Crystal record: RbLiSnBr3Cl3 (P1)

This crystal was derived from RbLiSnCl6 (P312) by replacing 50% of the Cl by Br in an ordered pattern.

Method
We optimised the atoms and lattice with plane-wave HSE06 in VASP. For comparison we relaxed it with r2SCAN (VASP) and the machine-learned potential SevenNet-l3i5+D3(BJ).

Computing times, on virtual CPUs of a shared AMD EPYC server
Method | k-points | One run
HSE06 (VASP) | 3×3×2 | 5 min on 8 CPUs
r2SCAN (VASP) | 5×5×4 | 5.5 min on 4 CPUs
SCAN (VASP) | 5×5×4 | 13 min on 2 CPUs
r2SCAN50 (VASP) | 3×3×2 | 2.9 min on 16 CPUs
SevenNet-l3i5+D3(BJ) | n/a | under 1 s on 1 CPU
One run is the wall time to compute the 9-atom cell from scratch, at fixed geometry with those k-points, plus any analysis of its bands, orbitals and charges, which differs between methods. Semilocal runs correct the energies, forces and stresses of HSE06 (VASP) for a coarse k-mesh, and a single run's time leaves them out.

The formation energy's elemental references include the Br2 molecule. The HSE06 k-mesh is coarse, which can put its gap about 0.05 eV off.

Properties
Property | Method and value
Band gap (eV) | HSE06 gives 3.57, r2SCAN gives 2.74
Formation energy (eV/atom) | HSE06 gives −1.379, r2SCAN gives −1.512, SevenNet-l3i5+D3(BJ) gives −1.440
Volume per atom (Å³) | HSE06 gives 33.18, r2SCAN gives 32.32, SevenNet-l3i5+D3(BJ) gives 31.06
Bulk modulus (GPa) | SevenNet-l3i5+D3(BJ) gives 12

In HSE06 the gap is direct; the valence edge is mainly Br p; the conduction edge is mainly Sn s and Br p. r2SCAN50 typically makes a semiconductor's gap 2.2 eV too wide. The hybrid r2SCAN50 in the program VASP disagrees on the band gap, giving 6.33 eV. TASK in the program GPAW has no result, as it didn't converge within the allowed steps.

Stability
At 0 K, SevenNet-l3i5+D3(BJ) finds a vibration that is very soft or unstable.

Structure
The crystal is triclinic (P1). Its primitive cell in extended XYZ format, in Å:
9
Lattice="6.7507 -0.0492 -0.0179 -3.4181 5.9178 0.0633 -0.02 0.0697 7.5079" pbc="T T T"
Li 0.061 3.972 3.821
Br 2.56 0.125 5.405
Br 4.556 3.69 2.2
Br 1.274 2.031 2.277
Cl 5.412 2.24 5.164
Cl 2.231 3.676 5.13
Cl 4.323 0.097 2.469
Rb 2.916 5.919 7.446
Sn 3.398 1.975 3.773